Crystal record: K4As3PH4 (P1)

This crystal was derived from CsPH (P1) by replacing Cs by K, then replacing 75% of the P by As in an ordered pattern.

Structure relaxed by PBEsol in the program GPAW. Also run on that structure: the hybrid HSE06 (VASP). Relaxed separately: the machine-learned potential PET-MAD-S 1.6.

Computing times, on virtual CPUs of a shared Intel Xeon server
Method | k-points | One run
PBEsol (GPAW) | 5×4×3 | 3 min on 2 CPUs
r2SCAN (VASP) | 5×4×3 | not given
mTASK (VASP) | 5×4×3 | not given
r2SCAN50 (VASP) | 3×2×2 | not given
HSE06 (VASP) | 3×2×2 | not given
PET-MAD-S 1.6 | n/a | under 1 s on 1 CPU
One run is the wall time to compute the 12-atom cell from scratch, at fixed geometry with those k-points, plus any analysis of its bands, orbitals and charges, which differs between methods.

The formation energy's elemental references include orthorhombic P.

The crystal is triclinic, P1 (No. 1), with a = 6.116 Å, b = 6.495 Å, c = 8.308 Å, α = 77.5°, β = 72.3°, γ = 87.3°. Its sites are H (0.129, 0.317, 0.099), (0.633, 0.823, 0.590), (0.973, 0.481, 0.528), (0.473, 0.968, 0.015); As (0.923, 0.460, 0.165), (0.421, 0.956, 0.668), (0.077, 0.627, 0.344); P (0.560, 0.109, 0.846); K (0.984, 0.988, 0.013), (0.494, 0.479, 0.522), (0.996, 0.072, 0.490), (0.504, 0.557, 0.980).

Property | PBEsol | HSE06 | PET-MAD-S 1.6
Band gap (eV) | 1.43 | 2.35 | n/a
Formation energy (eV/atom) | −0.259 | n/a | −0.359
Volume per atom (Å³) | 25.57 | n/a | 27.15
Bulk modulus (GPa) | n/a | n/a | 11

In PBEsol the gap is indirect; the valence edge is mainly As p. r2SCAN50 typically makes a semiconductor's gap 2.2 eV too wide. The hybrid r2SCAN50 in the program VASP disagrees on the band gap, giving 4.54 eV. mTASK in the program VASP disagrees on the band gap, giving 3.90 eV.

At 0 K, PET-MAD-S 1.6 finds no imaginary vibration in a supercell of 48 atoms. Its PBEsol energy of mixing from KPH and KAsH in the P1 structure is +4 meV/atom.